Relaxed structures: CdHg3S2Te2

One point defect at a time was put into CdHg3S2Te2: Hg-on-Cd antisite; Te vacancy (next to 4 Hg); S-on-Te antisite (next to 4 Hg). The perfect cell has 32 atoms. Its lattice was held, and the atoms relaxed.

A neutral Hg-on-Cd antisite in CdHg3S2Te2 (Amm2), 32-atom cell, relaxed in r2SCAN:
{"group": "Cmm2", "cell": {"a": 8.861, "b": 17.703, "c": 12.425}, "sites": [["Cd", "2b", 0, 0.5, 0.98], ["Cd", "4e", 0, 0.2502, 0.4838], ["Hg", "2a", 0, 0, 0.488], ["Hg", "2a", 0, 0, 0.991], ["Hg", "2b", 0, 0.5, 0.4869], ["Hg", "4e", 0, 0.2505, 0.9864], ["Hg", "8f", 0.2479, 0.1259, 0.7635], ["Hg", "8f", 0.2494, 0.1247, 0.264], ["S", "4e", 0, 0.1249, 0.8764], ["S", "4e", 0, 0.1253, 0.3761], ["S", "4e", 0, 0.3747, 0.3758], ["S", "4e", 0, 0.3752, 0.8743], ["Te", "4c", 0.25, 0.25, 0.1253], ["Te", "4c", 0.25, 0.25, 0.6233], ["Te", "4d", 0.2457, 0.5, 0.1247], ["Te", "4d", 0.2497, 0.5, 0.6258]]}

A neutral Hg-on-Cd antisite in CdHg3S2Te2 (Amm2), 32-atom cell, relaxed in PBEsol:
{"group": "Cmm2", "cell": {"a": 8.764, "b": 17.519, "c": 12.337}, "sites": [["Cd", "2b", 0, 0.5, 0.9804], ["Cd", "4e", 0, 0.2501, 0.4839], ["Hg", "2a", 0, 0, 0.4875], ["Hg", "2a", 0, 0, 0.9901], ["Hg", "2b", 0, 0.5, 0.4869], ["Hg", "4e", 0, 0.2503, 0.9863], ["Hg", "8f", 0.2483, 0.1258, 0.7638], ["Hg", "8f", 0.2496, 0.1248, 0.2642], ["S", "4e", 0, 0.1249, 0.8762], ["S", "4e", 0, 0.1251, 0.3759], ["S", "4e", 0, 0.3748, 0.3759], ["S", "4e", 0, 0.375, 0.8743], ["Te", "4c", 0.25, 0.25, 0.1254], ["Te", "4c", 0.25, 0.25, 0.6232], ["Te", "4d", 0.2458, 0.5, 0.1246], ["Te", "4d", 0.2498, 0.5, 0.6259]]}

A neutral Te vacancy (next to 4 Hg) in CdHg3S2Te2 (Amm2), 32-atom cell, relaxed in r2SCAN:
{"group": "Cmm2", "cell": {"a": 8.861, "b": 17.703, "c": 12.425}, "sites": [["Cd", "4c", 0.25, 0.25, 0.4827], ["Cd", "4d", 0.2443, 0, 0.9859], ["Hg", "4c", 0.25, 0.25, 0.9886], ["Hg", "4d", 0.1561, 0.5, 0.4976], ["Hg", "4e", 0, 0.1197, 0.2802], ["Hg", "4e", 0, 0.1265, 0.714], ["Hg", "4e", 0, 0.3667, 0.8181], ["Hg", "4e", 0, 0.3718, 0.2587], ["S", "8f", 0.2367, 0.1228, 0.8693], ["S", "8f", 0.2454, 0.3741, 0.3776], ["Te", "2a", 0, 0, 0.1286], ["Te", "2a", 0, 0, 0.5878], ["Te", "2b", 0, 0.5, 0.1211], ["Te", "4e", 0, 0.2441, 0.1243], ["Te", "4e", 0, 0.2685, 0.6244]]}

A neutral Te vacancy (next to 4 Hg) in CdHg3S2Te2 (Amm2), 32-atom cell, relaxed in PBEsol:
{"group": "Cmm2", "cell": {"a": 8.764, "b": 17.519, "c": 12.337}, "sites": [["Cd", "4c", 0.25, 0.25, 0.4798], ["Cd", "4d", 0.2483, 0, 0.9861], ["Hg", "4c", 0.25, 0.25, 0.9876], ["Hg", "4d", 0.1588, 0.5, 0.4999], ["Hg", "4e", 0, 0.1207, 0.7315], ["Hg", "4e", 0, 0.121, 0.2757], ["Hg", "4e", 0, 0.3598, 0.7989], ["Hg", "4e", 0, 0.3724, 0.2621], ["S", "8f", 0.2396, 0.123, 0.8709], ["S", "8f", 0.2465, 0.3752, 0.3783], ["Te", "2a", 0, 0, 0.1264], ["Te", "2a", 0, 0, 0.59], ["Te", "2b", 0, 0.5, 0.1235], ["Te", "4e", 0, 0.2456, 0.125], ["Te", "4e", 0, 0.2598, 0.6222]]}

A neutral S-on-Te antisite (next to 4 Hg) in CdHg3S2Te2 (Amm2), 32-atom cell, relaxed in r2SCAN:
{"group": "Cmm2", "cell": {"a": 8.861, "b": 17.703, "c": 12.425}, "sites": [["Cd", "4c", 0.25, 0.25, 0.4835], ["Cd", "4d", 0.2495, 0, 0.9831], ["Hg", "4c", 0.25, 0.25, 0.984], ["Hg", "4d", 0.2352, 0.5, 0.4992], ["Hg", "4e", 0, 0.1217, 0.2708], ["Hg", "4e", 0, 0.1267, 0.7643], ["Hg", "4e", 0, 0.3742, 0.2609], ["Hg", "4e", 0, 0.3825, 0.7515], ["S", "2b", 0, 0.5, 0.6251], ["S", "8f", 0.2463, 0.3766, 0.872], ["S", "8f", 0.2463, 0.3764, 0.3798], ["Te", "2a", 0, 0, 0.1244], ["Te", "2a", 0, 0, 0.6257], ["Te", "2b", 0, 0.5, 0.1234], ["Te", "4e", 0, 0.2466, 0.1257], ["Te", "4e", 0, 0.2521, 0.624]]}

A neutral S-on-Te antisite (next to 4 Hg) in CdHg3S2Te2 (Amm2), 32-atom cell, relaxed in PBEsol:
{"group": "Cmm2", "cell": {"a": 8.764, "b": 17.519, "c": 12.337}, "sites": [["Cd", "4c", 0.25, 0.25, 0.4836], ["Cd", "4d", 0.2495, 0, 0.9833], ["Hg", "4c", 0.25, 0.25, 0.9838], ["Hg", "4d", 0.2348, 0.5, 0.4989], ["Hg", "4e", 0, 0.1221, 0.2704], ["Hg", "4e", 0, 0.1264, 0.7643], ["Hg", "4e", 0, 0.3742, 0.2616], ["Hg", "4e", 0, 0.3827, 0.7519], ["S", "2b", 0, 0.5, 0.6252], ["S", "8f", 0.2463, 0.3764, 0.8719], ["S", "8f", 0.2464, 0.3766, 0.3797], ["Te", "2a", 0, 0, 0.1244], ["Te", "2a", 0, 0, 0.6255], ["Te", "2b", 0, 0.5, 0.1234], ["Te", "4e", 0, 0.2468, 0.1257], ["Te", "4e", 0, 0.2521, 0.6239]]}
